SnGeSi2S8 (P3)

This crystal was modelled from SnGeSi2O8 (P3; itself made from SiO2 by substitution) by replacing O by S.

The geometry is from r2SCAN (VASP, 520 eV cutoff) under symmetry constraints. Single-point runs followed with the hybrid PBE0@PBE (GPAW). Values from PBE (VASP) follow a separate relaxation.

Computing times, on virtual CPUs of a shared server
Method | k-points | One run
r2SCAN (VASP) | 6×6×3 | not given
PBE (VASP) | 6×6×3 | not given
PBE0@PBE (GPAW) | 3×3×2 | 4 min on 6 CPUs
One run is the wall time to compute the 12-atom cell from scratch, at fixed geometry with those k-points, plus any analysis of its bands, orbitals and charges, which differs between methods.

A machine-learned potential finds that this structure, once disturbed, distorts and gains at least 195 meV per atom. The formation energy's elemental references include the S8 molecule.

The crystal is trigonal (P3). Its primitive cell in POSCAR format:
SnGeSi2S8
1.0
6.1261 0 0
-3.063 5.3053 0
0 0 11.4742
S Si Ge Sn
8 2 1 1
Direct
0.3477 0.991 0.9942
0.651 0.9493 0.5046
0.0507 0.7017 0.5046
0.009 0.3567 0.9942
0.2983 0.349 0.5046
0 0 0.7497
0.6667 0.3333 0.2379
0.6433 0.6523 0.9942
0 0 0.5681
0.6667 0.3333 0.0567
0 0 0.9442
0.6667 0.3333 0.4471

Si has 4 S at 2.08 to 2.15 Å; Sn has 4 S at 2.40 Å; Ge has 4 S at 2.23 Å.

At 0 K, the machine-learned potential MACE-MPA-0 finds it unstable, with imaginary vibration at the zone centre (down to 155i cm⁻¹).

Property | r2SCAN | PBE0@PBE | PBE
Band gap (eV) | 1.25 | 2.56 | 0.71
Formation energy (eV/atom) | −0.323 | n/a | −0.242
Volume per atom (Å³) | 31.08 | n/a | 31.91
Harmonic-mean electron mass (m_e) | 0.328 | n/a | 0.279
Harmonic-mean hole mass (m_e) | 1.08 | n/a | 1.16

In r2SCAN the gap is indirect; the valence edge is mainly S p.